ReMo2O9 (P-3m1)

This crystal was modelled from ReO3 (Pm-3m) by replacing 66.7% of the Re by W in an ordered pattern, then replacing W by Mo.

How was it computed?
Structure relaxed by r2SCAN in the program VASP. Relaxed separately: LDA (VASP) and the machine-learned potential MACE-MPA-0.

Computing times, on virtual CPUs of a shared server
Method | k-points | One run
r2SCAN (VASP) | 7×7×5 | not given
r2SCAN (GPAW) | 7×7×5 | 7.2 min on 8 CPUs
LDA (VASP) | 7×7×5 | not given
TPSS (VASP) | 7×7×5 | not given
MACE-MPA-0 | n/a | under 1 s on 1 CPU
One run is the wall time to compute the 12-atom cell from scratch, at fixed geometry with those k-points, plus any analysis of its bands, orbitals and charges, which differs between methods.

A machine-learned potential finds that this structure, once disturbed, distorts and gains at least 13 meV per atom. The density of states is a broadened average over interpolated bands, and can be 20% or more from the value at the Fermi level itself.

Where are the atoms?
The crystal is trigonal (P-3m1). Its primitive cell in extended XYZ format, in Å:
12
Lattice="2.6756 4.6342 0 5.3511 0 0 0 0 -6.55" pbc="T T T"
O 4.013 3.862 -5.458
O 4.002 0.779 -1.105
O 1.349 2.31 -3.262
O 5.351 1.545 -5.458
O 2.676 3.076 -1.105
O 2.676 0.013 -3.262
O 1.349 0.779 -1.105
O 4.002 2.31 -3.262
O 6.689 3.862 -5.458
Mo 0 0 -6.535
Mo 5.351 3.089 -4.382
Re 2.676 1.545 -2.183

What does the calculation predict?
Property | r2SCAN | LDA | MACE-MPA-0
Formation energy (eV/atom) | −1.921 | −2.168 | n/a
Volume per atom (Å³) | 13.54 | 13.31 | 14.05
Bulk modulus (GPa) | n/a | n/a | 193
Density of states within 0.4 eV of E_F (states/eV per atom) | 0.13 | 0.13 | n/a

It has no band gap in r2SCAN, and the states at the Fermi level are mainly Mo d and Re d.

What is known of its stability?
At 0 K, MACE-MPA-0 finds it unstable, with imaginary vibration at the zone centre (down to 131i cm⁻¹).